Trigonal PtZnSb2 from first principles

This crystal was derived from PtZnSn2 (P-3m1; itself made from SnCu by substitution) by replacing Sn by Sb.

How was it computed?
The geometry is from LDA (VASP, 500 eV cutoff) under symmetry constraints. Values from the machine-learned potential SevenNet-0 follow a separate relaxation.

Computing times, on virtual CPUs of a shared server
Method | k-points | One run
LDA (VASP) | 10×10×7 | 46 s on 1 CPU
r2SCAN (VASP) | 10×10×7 | 8.4 min on 1 CPU
SevenNet-0 | n/a | under 1 s on 1 CPU
One run is the wall time to compute the 4-atom cell from scratch, at fixed geometry with those k-points, plus any analysis of its bands, orbitals and charges, which differs between methods.

The density of states is a broadened average over interpolated bands, and can be 20% or more from the value at the Fermi level itself. The Fermi velocity is from interpolated bands, which at times puts it 10 to 20% too low.

What does the calculation predict?
Property | Method and value
Formation energy (eV/atom) | LDA gives −0.282, SevenNet-0 gives −0.326
Volume per atom (Å³) | LDA gives 20.85, SevenNet-0 gives 22.27
Bulk modulus (GPa) | SevenNet-0 gives 67
Density of states at E_F (states/eV per atom) | LDA gives 0.40
Mean Fermi velocity (10⁵ m/s) | LDA gives 6.2

It has no band gap in LDA, and the states at the Fermi level are mainly Pt d and Sb p.

What is known of its stability?
At 0 K, SevenNet-0 finds no imaginary vibration in a supercell of 32 atoms.

Where are the atoms?
Trigonal, P-3m1 (No. 164), with a = 4.351 Å, c = 5.087 Å
Zn 1a (0, 0, 0)
Sb 2d (1/3, 2/3, 0.273)
Pt 1b (0, 0, 1/2)